Relaxed structures: PdPt2NiSi4

Shear strain was applied to PdPt2NiSi4 between [001] and [100]. The strain is the decrease of the right angle between them, in hundredths of a radian. Indices refer to the conventional cell of the ordered crystal (Pm). Only the atoms relaxed in the strained cells.

PdPt2NiSi4 (Pm), +1.5% shear strain between [001] and [100], relaxed in r2SCAN (VASP):
{"group": "Pm", "cell": {"a": 5.457, "b": 3.515, "c": 5.944, "beta": 90.8}, "sites": [["Ni", "1a", 0.0005, 0, 0.1963], ["Pd", "1b", 0.9981, 0.5, 0.8162], ["Pt", "1a", 0.5027, 0, 0.3023], ["Pt", "1b", 0.5009, 0.5, 0.6949], ["Si", "1a", 0.1704, 0, 0.5663], ["Si", "1a", 0.6835, 0, 0.9269], ["Si", "1b", 0.3115, 0.5, 0.0872], ["Si", "1b", 0.8323, 0.5, 0.4099]]}

PdPt2NiSi4 (Pm), +1.5% shear strain between [001] and [100], relaxed in PBEsol (VASP):
{"group": "Pm", "cell": {"a": 5.429, "b": 3.513, "c": 5.9, "beta": 90.76}, "sites": [["Ni", "1a", 0.0037, 0, 0.1941], ["Pd", "1b", 0.9954, 0.5, 0.8173], ["Pt", "1a", 0.5055, 0, 0.3046], ["Pt", "1b", 0.4984, 0.5, 0.6929], ["Si", "1a", 0.1701, 0, 0.5694], ["Si", "1a", 0.6831, 0, 0.9253], ["Si", "1b", 0.3108, 0.5, 0.0894], ["Si", "1b", 0.8329, 0.5, 0.407]]}

PdPt2NiSi4 (Pm), +3% shear strain between [001] and [100], relaxed in r2SCAN (VASP):
{"group": "Pm", "cell": {"a": 5.458, "b": 3.515, "c": 5.945, "beta": 91.66}, "sites": [["Ni", "1a", 0.0003, 0, 0.1965], ["Pd", "1b", 0.9977, 0.5, 0.8155], ["Pt", "1a", 0.5027, 0, 0.3027], ["Pt", "1b", 0.5001, 0.5, 0.6946], ["Si", "1a", 0.1715, 0, 0.5663], ["Si", "1a", 0.6832, 0, 0.9276], ["Si", "1b", 0.3125, 0.5, 0.0868], ["Si", "1b", 0.8321, 0.5, 0.41]]}

PdPt2NiSi4 (Pm), +3% shear strain between [001] and [100], relaxed in PBEsol (VASP):
{"group": "Pm", "cell": {"a": 5.429, "b": 3.513, "c": 5.9, "beta": 91.62}, "sites": [["Ni", "1a", 0.0037, 0, 0.1942], ["Pd", "1b", 0.995, 0.5, 0.8165], ["Pt", "1a", 0.5055, 0, 0.3051], ["Pt", "1b", 0.4977, 0.5, 0.6927], ["Si", "1a", 0.1711, 0, 0.5694], ["Si", "1a", 0.6828, 0, 0.9261], ["Si", "1b", 0.3116, 0.5, 0.089], ["Si", "1b", 0.8327, 0.5, 0.407]]}

PdPt2NiSi4 (Pm), +4.5% shear strain between [001] and [100], relaxed in r2SCAN (VASP):
{"group": "Pm", "cell": {"a": 5.458, "b": 3.515, "c": 5.946, "beta": 92.52}, "sites": [["Ni", "1a", 0.0003, 0, 0.1966], ["Pd", "1b", 0.9972, 0.5, 0.8149], ["Pt", "1a", 0.5028, 0, 0.3033], ["Pt", "1b", 0.4992, 0.5, 0.6945], ["Si", "1a", 0.1724, 0, 0.5663], ["Si", "1a", 0.6827, 0, 0.9283], ["Si", "1b", 0.3135, 0.5, 0.0864], ["Si", "1b", 0.8319, 0.5, 0.4098]]}

PdPt2NiSi4 (Pm), +4.5% shear strain between [001] and [100], relaxed in PBEsol (VASP):
{"group": "Pm", "cell": {"a": 5.429, "b": 3.513, "c": 5.901, "beta": 92.48}, "sites": [["Ni", "1a", 0.0037, 0, 0.1943], ["Pd", "1b", 0.9946, 0.5, 0.8158], ["Pt", "1a", 0.5055, 0, 0.3057], ["Pt", "1b", 0.4968, 0.5, 0.6926], ["Si", "1a", 0.172, 0, 0.5694], ["Si", "1a", 0.6823, 0, 0.9268], ["Si", "1b", 0.3125, 0.5, 0.0887], ["Si", "1b", 0.8326, 0.5, 0.4068]]}
